Relaxed structures from a DFT study of Si on S's site in MoS2 (R3m)

They can include metastable forms and reference structures, such as a clean host or a free molecule. Learned potentials proposed many of the starting structures, and made any amorphous part.

A periodic cell (Mo16S31Si, charge -2), relaxed in DD-RSH-CAM:
48
Lattice="6.3508 -3.6667 -6.1949 0 7.3333 -6.1949 6.3508 3.6667 6.1949" pbc="T T T"
S 6.353 -1.831 -7.728
S 6.353 3.669 -7.71
S 1.595 6.414 -7.725
S 11.111 6.414 -7.726
Mo 6.353 1.827 -6.21
Mo 4.764 4.584 -6.204
Mo 7.943 4.584 -6.203
S 6.352 -1.827 -4.67
S 4.774 0.934 -4.662
S 7.932 0.934 -4.66
S 3.2 3.661 -4.659
S 9.506 3.661 -4.658
S 1.598 6.412 -4.668
S 4.78 6.405 -4.657
S 7.926 6.406 -4.658
S 11.108 6.413 -4.668
Si 6.351 3.662 -4.435
S 6.352 1.837 -1.567
S 4.765 4.582 -1.563
S 7.939 4.582 -1.565
S 4.777 -0.906 -1.536
S 7.926 -0.907 -1.536
S 3.178 1.833 -1.545
S 9.527 1.833 -1.547
S 1.604 4.585 -1.541
S 11.101 4.586 -1.543
S 3.18 7.316 -1.532
S 6.352 7.337 -1.542
S 9.524 7.317 -1.534
Mo 0.002 -0.001 -0.003
Mo 3.187 0.004 -0.003
Mo 6.353 0.015 0.006
Mo 9.52 0.003 -0.004
Mo 1.597 2.752 -0.005
Mo 4.775 2.753 -0.025
Mo 7.931 2.752 -0.025
Mo 11.109 2.753 -0.007
Mo 3.186 5.49 0.004
Mo 6.353 5.487 -0.025
Mo 9.522 5.491 0.003
Mo 4.764 8.24 -0.004
Mo 7.943 8.24 -0.004
S 3.19 1.839 1.527
S 6.354 1.846 1.526
S 9.516 1.84 1.525
S 4.776 4.576 1.523
S 7.931 4.576 1.521
S 6.353 7.317 1.526
